Relaxed structures: MgCd2O3

In MgCd2O3, every Cd atom was replaced by Zn or Hg. Each began in the structure of MgCd2O3, and the atoms and the lattice relaxed within its symmetry.

MgCd2O3 (P-3m1), relaxed in PBEsol+U (Quantum ESPRESSO):
{"group": "P-3m1", "cell": {"a": 3.199, "c": 7.998}, "sites": [["Cd", "2d", "1/3", "2/3", 0.3232], ["Mg", "1a", 0, 0, 0], ["O", "1b", 0, 0, 0.5], ["O", "2d", "1/3", "2/3", 0.8585]]}

MgCd2O3 (P-3m1), relaxed in r2SCAN+rVV10 (VASP):
{"group": "P-3m1", "cell": {"a": 3.191, "c": 8.008}, "sites": [["Cd", "2d", "1/3", "2/3", 0.3227], ["Mg", "1a", 0, 0, 0], ["O", "1b", 0, 0, 0.5], ["O", "2d", "1/3", "2/3", 0.8596]]}

MgZn2O3 (P-3m1), relaxed in PBEsol+U (Quantum ESPRESSO):
{"group": "P-3m1", "cell": {"a": 3.012, "c": 7.342}, "sites": [["Mg", "1a", 0, 0, 0], ["O", "1b", 0, 0, 0.5], ["O", "2d", "1/3", "2/3", 0.8389], ["Zn", "2d", "1/3", "2/3", 0.3315]]}

MgZn2O3 (P-3m1), relaxed in r2SCAN+rVV10 (VASP):
{"group": "P-3m1", "cell": {"a": 3.001, "c": 7.332}, "sites": [["Mg", "1a", 0, 0, 0], ["O", "1b", 0, 0, 0.5], ["O", "2d", "1/3", "2/3", 0.8397], ["Zn", "2d", "1/3", "2/3", 0.3312]]}

MgHg2O3 (P-3m1), unstable to distortion according to a learned potential, relaxed in r2SCAN (VASP):
{"group": "P-3m1", "cell": {"a": 3.239, "c": 8.388}, "sites": [["Hg", "2d", "1/3", "2/3", 0.3188], ["Mg", "1a", 0, 0, 0], ["O", "1b", 0, 0, 0.5], ["O", "2d", "1/3", "2/3", 0.8704]]}

MgHg2O3 (P-3m1), unstable to distortion according to a learned potential, relaxed in PBEsol (VASP):
{"group": "P-3m1", "cell": {"a": 3.234, "c": 8.34}, "sites": [["Hg", "2d", "1/3", "2/3", 0.319], ["Mg", "1a", 0, 0, 0], ["O", "1b", 0, 0, 0.5], ["O", "2d", "1/3", "2/3", 0.8698]]}

MgHg2O3 (P-3m1), held on the lattice of MgCd2O3, relaxed in r2SCAN (VASP):
{"group": "P-3m1", "cell": {"a": 3.202, "c": 8.027}, "sites": [["Hg", "2d", "1/3", "2/3", 0.3179], ["Mg", "1a", 0, 0, 0], ["O", "1b", 0, 0, 0.5], ["O", "2d", "1/3", "2/3", 0.8718]]}

MgHg2O3 (P-3m1), held on the lattice of MgCd2O3, relaxed in PBEsol (VASP):
{"group": "P-3m1", "cell": {"a": 3.199, "c": 8.001}, "sites": [["Hg", "2d", "1/3", "2/3", 0.3181], ["Mg", "1a", 0, 0, 0], ["O", "1b", 0, 0, 0.5], ["O", "2d", "1/3", "2/3", 0.8713]]}
